Tetragonal NaSrV2O6 from first principles

The starting structure is that of NaSrNb2O6 (Cmmm), with Nb replaced by V.

Method
VASP relaxed the atoms and the lattice in PBE+U, with PBE PAW potentials (O, Na_pv, V_pv, Sr_sv), a 520 eV cutoff, Gaussian smearing of 0.05 eV, U = 3.25 eV on V d and 4×4×6 k-points along the computed cell's own vectors. r2SCAN was run once at that geometry, with no U, from the same starting spins. The spins are collinear and spin–orbit coupling is left out, so no moment has an orbital part. An atom's moment is the part within a sphere round it, so the atoms' moments needn't add up to the cell's. In a test, such moments on V to Ni lay typically 0.2 to 0.4 μB from measured ordered moments. In a test, a search of spin orders like the one below ended with antiparallel spins for three in four known antiferromagnets, and with parallel ones for seven in eight ferromagnets.

Computing times, on virtual CPUs of a shared Intel Xeon server
Method | k-points | Work | Runs | Total CPU time
PBE+U (VASP) | 4×4×6 | 1 cell of 10 atoms, relaxed | 8 | 2.1 h
r2SCAN (VASP) | 4×4×6 | 1 cell of 10 atoms, fixed geometry | 1 | 10 min
A total includes any relaxation, mostly from another method's geometry, and further runs for band edges, spin states, other properties or references, whose cells and meshes can differ.

A machine-learned potential finds that the relaxed structure, once disturbed, distorts and gains about 16 meV per atom or more. In a metal, r2SCAN tends to overstate moments. The PBE+U formation energy is against the pure elements, each relaxed by the same method but with no U on V. It includes the fitted corrections of Wang et al. (2021) that the Materials Project uses: −0.687 eV for each O and −1.700 eV for each V. In a test on known compounds, such values lay typically 0.05 eV per atom from measured enthalpies, and over 0.18 in one case of ten. It doesn't show whether the crystal is stable against other compounds.

Structure
The crystal is tetragonal (P4/mmm). Its 10-atom cell in extended XYZ format, in Å:
10
Lattice="3.8311 -3.8311 0 3.8311 3.8311 0 0 0 3.8511" pbc="T T T"
O 3.831 1.937 0
O 3.831 -1.937 0
O 5.768 0 0
O 1.895 0 0
O 1.916 -1.916 1.926
O 1.916 1.916 1.926
Na 3.831 0 1.926
V 1.916 -1.916 0
V 1.916 1.916 0
Sr 0 0 1.926

Spin moments in μB, in the same order of atoms:
PBE+U: −0.07 −0.07 −0.07 −0.07 −0.06 −0.06 0.00 0.68 0.68 0.00
r2SCAN: −0.04 −0.04 −0.04 −0.04 −0.03 −0.03 0.00 0.56 0.56 0.00

Results
Property | Method and value
Net spin moment of the 10-atom cell | PBE+U gives 1.00 μB, r2SCAN gives 0.94 μB
Formation energy | PBE+U gives −2.586 eV/atom
Volume | PBE+U gives 11.30 Å³ per atom

In PBE+U the state given has parallel spins, and no gap or one of under 0.1 eV. Its spins started with sizes of 3 μB on V. The crystal was first relaxed from a start with parallel spins, and two other patterns of signs were then tried at that geometry. The first state is the one given. The nearest other had antiparallel spins that cancel, and lay 48 meV per atom of V above it. An order that wasn't tried may lie lower. The relaxation kept the symmetry of the atoms and their starting spins. Any distortions of under 0.02 Å were then averaged out. The crystal started in the space group Cmmm and ended in P4/mmm.